Si2Te5 (C2/m)

Si2Te5 was derived from Sn2Te5 (C2/m) by replacing Sn by Si.

r2SCAN: meta-GGA DFT (VASP), gave the structure
PBEsol: plane-wave DFT (VASP), relaxed for itself
PET-MAD-S 1.6: machine-learned potential, relaxed for itself

Computing times, on virtual CPUs of a shared Intel Xeon server
Method | k-points | One run
r2SCAN (VASP) | 9×9×9 | not given
r2SCAN (GPAW) | 9×9×9 | 13 min on 8 CPUs
PBEsol (VASP) | 9×9×9 | not given
LAK (VASP) | 9×9×9 | not given
HLE17 (VASP) | 9×9×9 | not given
HSE06 (VASP) | 5×5×5 | not given
PET-MAD-S 1.6 | n/a | 1 s on 1 CPU
One run is the wall time to compute the 7-atom cell from scratch, at fixed geometry with those k-points, plus any analysis of its bands, orbitals and charges, which differs between methods.

The cell's proportions changed by 25% as it relaxed. The density of states is a broadened average over interpolated bands, and can be 20% or more from the value at the Fermi level itself.

Property | r2SCAN | PBEsol | PET-MAD-S 1.6
Formation energy (eV/atom) | 0.102 | 0.103 | 0.067
Volume per atom (Å³) | 33.12 | 29.71 | 32.25
Bulk modulus (GPa) | n/a | n/a | 18
Density of states at E_F (states/eV per atom) | 0.22 | 0.25 | n/a

It has no band gap in r2SCAN.

At 0 K, PET-MAD-S 1.6 finds no imaginary vibration in a supercell of 56 atoms. In r2SCAN it is unstable against its elements.

The crystal is monoclinic (C2/m). Its primitive cell in POSCAR format:
Si2Te5
1.0
0 -4.7621 0
-6.6186 2.381 0.0388
-1.6555 2.381 -7.3467
Si Te
2 5
Direct
0.6468 0.8416 0.452
0.3532 0.1584 0.548
0 0 0
0.8182 0.2453 0.3912
0.1818 0.7547 0.6088
0.5634 0.2822 0.8445
0.4366 0.7178 0.1555